Relaxed structures: Mg3Zn8Ga

One point defect at a time was put into Mg3Zn8Ga: Mg vacancy (next to 3 Ga, 1 Mg and 12 Zn); Mg vacancy (next to 4 Mg and 12 Zn); Zn vacancy (site 2 of 4). The perfect cell has 36 atoms. Its lattice was held, and the atoms relaxed.

Mg3Zn8Ga (Cm), relaxed in PBEsol:
{"group": "Cm", "cell": {"a": 8.897, "b": 5.137, "c": 8.875, "beta": 109.52}, "sites": [["Ga", "2a", 0.3713, 0, 0.1152], ["Mg", "2a", 0.3739, 0.5, 0.6218], ["Mg", "2a", 0.4966, 0, 0.4893], ["Mg", "2a", 0.4994, 0.5, 0.9985], ["Zn", "2a", 0.1855, 0, 0.557], ["Zn", "2a", 0.1865, 0.5, 0.0574], ["Zn", "2a", 0.4359, 0, 0.8066], ["Zn", "2a", 0.4361, 0.5, 0.308], ["Zn", "4b", 0.185, 0.2508, 0.8064], ["Zn", "4b", 0.1863, 0.2504, 0.3083]]}

A neutral Mg vacancy (next to 3 Ga, 1 Mg and 12 Zn) in Mg3Zn8Ga (Cm), 36-atom cell, relaxed in PBEsol:
35
Lattice="-2.5684 1.4829 8.3643 7.7053 -4.4487 0 7.7053 4.4487 0" pbc="T T T"
Mg 5.137 -0.001 0.004
Mg 10.275 0 0.004
Zn 5.138 -2.966 0.479
Zn 2.576 1.482 0.476
Zn 7.71 1.477 0.476
Ga 7.703 -1.735 0.905
Ga 2.368 -1.367 0.913
Ga 5.354 3.093 0.905
Zn 6.419 -3.706 2.566
Zn 5.088 -1.483 2.582
Zn 10.323 -1.477 2.571
Zn 1.282 0.742 2.56
Zn 6.441 0.696 2.571
Zn 8.971 0.695 2.569
Zn 3.883 0.78 2.569
Zn 11.534 0.784 2.582
Zn 7.704 2.967 2.56
Mg 2.568 -1.483 4.092
Mg 7.696 -1.5 4.086
Mg 5.147 2.982 4.086
Zn -0.005 0.003 4.655
Zn 5.133 -0.004 4.667
Zn 10.275 0.005 4.667
Mg 2.573 1.486 5.196
Mg 7.704 1.478 5.196
Mg 5.13 -2.962 5.339
Zn 8.981 -0.747 6.739
Zn 5.137 1.493 6.739
Zn 1.287 -0.743 6.752
Zn 3.845 -0.746 6.76
Zn 6.423 -0.744 6.766
Zn -0.006 1.489 6.76
Zn 10.273 1.492 6.76
Zn 3.856 3.707 6.766
Zn 6.412 3.71 6.76

A neutral Mg vacancy (next to 3 Ga, 1 Mg and 12 Zn) in Mg3Zn8Ga (Cm), 36-atom cell, relaxed in r2SCAN:
35
Lattice="-2.5764 1.4875 8.3688 7.7293 -4.4625 0 7.7293 4.4625 0" pbc="T T T"
Zn 5.159 -2.979 0.479
Zn 2.578 1.485 0.476
Zn 7.733 1.487 0.476
Ga 7.726 -1.754 0.905
Ga 2.365 -1.365 0.913
Ga 5.382 3.111 0.905
Zn 6.438 -3.717 2.569
Zn 5.102 -1.487 2.581
Zn 10.359 -1.481 2.571
Zn 1.287 0.744 2.564
Zn 6.462 0.694 2.571
Zn 8.999 0.696 2.57
Zn 3.897 0.784 2.57
Zn 11.568 0.787 2.581
Zn 7.728 2.976 2.564
Mg 2.575 -1.486 4.097
Mg 7.72 -1.505 4.091
Mg 5.164 2.992 4.091
Zn -0.004 0.002 4.659
Zn 5.15 -0.004 4.67
Zn 10.307 0.004 4.67
Mg 2.581 1.491 5.2
Mg 7.728 1.481 5.2
Mg 5.146 -2.971 5.33
Zn 9.007 -0.75 6.746
Zn 5.153 1.5 6.746
Zn 1.293 -0.746 6.757
Zn 3.857 -0.748 6.764
Zn 6.442 -0.749 6.771
Zn -0.008 1.494 6.766
Zn 10.306 1.497 6.764
Zn 3.87 3.721 6.771
Zn 6.432 3.722 6.766
Mg 2.576 1.487 8.368
Mg 7.73 1.488 8.368

A neutral Mg vacancy (next to 4 Mg and 12 Zn) in Mg3Zn8Ga (Cm), 36-atom cell, relaxed in PBEsol:
35
Lattice="-2.5684 1.4829 8.3643 7.7053 -4.4487 0 7.7053 4.4487 0" pbc="T T T"
Zn 2.576 1.495 0.478
Zn 7.713 1.479 0.464
Zn 12.835 1.47 0.478
Ga 7.731 -1.457 0.98
Ga 10.264 2.931 0.98
Ga 5.138 2.965 0.977
Zn 6.428 -3.698 2.58
Zn 5.126 -1.487 2.586
Zn 10.288 -1.478 2.574
Zn 3.848 0.73 2.58
Zn 6.428 0.745 2.581
Zn 8.996 0.738 2.555
Zn 11.561 0.726 2.574
Zn 1.282 0.753 2.586
Zn 7.706 2.958 2.581
Mg 5.241 2.906 4.145
Mg 7.708 -1.36 4.151
Mg 10.169 2.902 4.151
Zn -0.001 0.017 4.661
Zn 5.121 -0.008 4.661
Zn 10.284 -0.006 4.656
Mg 5.135 -2.965 5.185
Mg 2.567 1.484 5.185
Zn 3.828 -0.752 6.742
Zn 6.415 -0.731 6.75
Zn 8.988 -0.731 6.741
Zn -0.003 1.51 6.742
Zn 5.139 1.479 6.732
Zn 10.264 1.479 6.741
Zn 3.869 3.698 6.74
Zn 6.426 3.708 6.732
Zn 8.977 3.707 6.75
Mg 7.706 1.483 8.221
Mg 5.137 -2.961 8.351
Mg 2.564 1.481 8.351

A neutral Mg vacancy (next to 4 Mg and 12 Zn) in Mg3Zn8Ga (Cm), 36-atom cell, relaxed in r2SCAN:
35
Lattice="-2.5764 1.4875 8.3688 7.7293 -4.4625 0 7.7293 4.4625 0" pbc="T T T"
Zn 2.584 1.503 0.479
Zn 7.74 1.481 0.463
Zn 12.872 1.474 0.479
Ga 7.759 -1.455 0.974
Ga 10.292 2.933 0.974
Ga 5.159 2.971 0.97
Zn 6.447 -3.714 2.581
Zn 5.146 -1.491 2.586
Zn 10.317 -1.482 2.579
Zn 3.864 0.736 2.581
Zn 6.451 0.746 2.583
Zn 9.023 0.74 2.563
Zn 11.594 0.731 2.579
Zn 1.287 0.752 2.586
Zn 7.732 2.965 2.583
Mg 7.732 -1.378 4.149
Mg 5.245 2.922 4.142
Mg 10.212 2.918 4.149
Zn -0.001 0.014 4.663
Zn 5.14 -0.006 4.663
Zn 10.314 -0.005 4.661
Mg 5.151 -2.974 5.191
Mg 2.575 1.489 5.191
Zn 3.835 -0.755 6.745
Zn 9.015 -0.732 6.748
Zn -0.005 1.519 6.745
Zn 5.155 1.483 6.736
Zn 10.294 1.484 6.748
Zn 3.883 3.708 6.744
Zn 6.446 3.719 6.736
Zn 6.435 -0.731 6.756
Zn 9.003 3.718 6.756
Mg 7.729 1.488 8.233
Mg 5.152 -2.969 8.354
Mg 2.571 1.485 8.354

A neutral Zn vacancy (site 2 of 4) in Mg3Zn8Ga (Cm), 36-atom cell, relaxed in PBEsol (doubtful: the result may have an error that comes from the set-up or the analysis):
35
Lattice="-2.5684 1.4829 8.3643 7.7053 -4.4487 0 7.7053 4.4487 0" pbc="T T T"
Mg 7.699 -4.445 0.004
Zn 5.136 -2.965 0.476
Zn 2.526 1.389 0.48
Zn 7.765 1.566 0.48
Ga 2.565 -1.481 0.966
Ga 7.703 -1.494 0.964
Ga 5.145 2.973 0.964
Zn 10.233 -1.498 2.545
Zn 6.414 0.784 2.545
Zn 5.166 -1.491 2.579
Zn 3.823 0.72 2.584
Zn 11.579 0.72 2.579
Zn 8.993 0.778 2.584
Zn 6.444 -3.72 2.679
Zn 1.247 0.724 2.74
Zn 7.702 3.007 2.74
Mg 2.572 -1.485 4.094
Mg 7.705 -1.475 4.085
Mg 5.13 2.962 4.085
Zn 5.143 0.016 4.656
Zn 10.263 -0.014 4.656
Mg 5.138 -2.966 5.193
Mg 2.572 1.484 5.201
Mg 7.706 1.479 5.201
Zn 0.001 1.451 6.599
Zn 6.449 3.723 6.599
Zn 6.429 -0.774 6.735
Zn 1.257 -0.726 6.664
Zn 3.829 -0.732 6.735
Zn 10.253 1.499 6.735
Zn 3.885 3.716 6.735
Zn 8.995 -0.771 6.778
Zn 5.165 1.493 6.778
Mg 2.567 1.478 8.347
Mg 7.708 1.486 8.347

A neutral Zn vacancy (site 2 of 4) in Mg3Zn8Ga (Cm), 36-atom cell, relaxed in r2SCAN (doubtful: the result may have an error that comes from the set-up or the analysis):
35
Lattice="-2.5764 1.4875 8.3688 7.7293 -4.4625 0 7.7293 4.4625 0" pbc="T T T"
Zn 5.153 -2.975 0.476
Zn 2.535 1.4 0.481
Zn 7.785 1.567 0.481
Ga 2.575 -1.487 0.978
Ga 7.728 -1.501 0.96
Ga 5.164 2.983 0.96
Zn 10.263 -1.503 2.549
Zn 6.433 0.789 2.549
Zn 5.185 -1.496 2.58
Zn 3.833 0.72 2.585
Zn 11.618 0.72 2.58
Zn 9.022 0.783 2.585
Zn 6.466 -3.733 2.676
Zn 1.249 0.724 2.74
Zn 7.726 3.019 2.74
Mg 2.582 -1.491 4.097
Mg 7.73 -1.476 4.086
Mg 5.143 2.969 4.086
Zn 5.159 0.014 4.658
Zn 10.297 -0.012 4.658
Mg 5.154 -2.975 5.196
Mg 2.58 1.49 5.205
Mg 7.729 1.483 5.205
Zn -0.001 1.456 6.61
Zn 6.468 3.735 6.61
Zn 6.451 -0.776 6.739
Zn 1.258 -0.726 6.674
Zn 3.839 -0.735 6.738
Zn 10.285 1.505 6.738
Zn 3.898 3.727 6.739
Zn 9.022 -0.773 6.78
Zn 5.18 1.499 6.78
Mg 2.572 1.482 8.349
Mg 7.732 1.494 8.349
Mg 5.15 -2.973 8.365
